Mn2RuC6As6 (P-31m)

This crystal was modelled from Mn2RuC6N6 (P-31m) by replacing N by As.

VASP relaxed the cell in PBEsol, with PBE PAW potentials (C, Mn_pv, As, Ru_pv), a 520 eV cutoff, Gaussian smearing of 0.1 eV. That geometry also served for the hybrid HSE06 (VASP). A copy was also relaxed with r2SCAN (VASP).

Computing times, on virtual CPUs of a shared AMD EPYC server
Method | k-points | One run
PBEsol (VASP) | 6×6×4 | 3.8 min on 8 CPUs
r2SCAN (VASP) | 6×6×4 | 5.7 min on 16 CPUs
mTASK (VASP) | 6×6×4 | 23 min on 8 CPUs
HSE06 (VASP) | 3×3×2 | 9.2 min on 16 CPUs
HSE12s (VASP) | 3×3×2 | 12 min on 16 CPUs
One run is the wall time to compute the 15-atom cell from scratch, at fixed geometry with those k-points, plus any analysis of its bands, orbitals and charges, which differs between methods.

The cell's proportions changed by 27% as it relaxed. The formation energy's elemental references include diamond-cubic C and antiferromagnetic fcc Mn. Bulk Mn2RuC6As6 was computed with one antiparallel order, which can lower its symmetry. At its relaxed geometry under PBEsol, the parallel order ends about 20 meV per magnetic atom lower, so the moment, gap and stability given are not the ground state's.

data_Mn2RuC6As6
_symmetry_space_group_name_H-M 'P-31m'
_symmetry_Int_Tables_number 162
_cell_length_a 7.244
_cell_length_b 7.244
_cell_length_c 6.542
_cell_angle_alpha 90
_cell_angle_beta 90
_cell_angle_gamma 120
loop_
_atom_site_label
_atom_site_fract_x
_atom_site_fract_y
_atom_site_fract_z
C1 0 0.2264 0.3303
As1 0 0.4523 0.2374
Mn1 0.3333 0.6667 0
Ru1 0 0 0.5

Mn has 6 As at 2.63 Å; Ru has 6 C at 1.98 Å.

Property | PBEsol | HSE06 | r2SCAN
Band gap (eV) | 0.25 | 0.80 | 0.65
Formation energy (eV/atom) | 1.403 | n/a | 1.151
Volume per atom (Å³) | 19.82 | n/a | 21.98
Harmonic-mean electron mass (m_e) | n/a | n/a | 0.535

The machine-learned potential MACE-MPA-0 has no result, as it relaxes the crystal to another structure. PBEsol+DMFT in the program w2dynamics has no result, as it moved more charge than its fixed density allows.

In PBEsol it is unstable against its elements.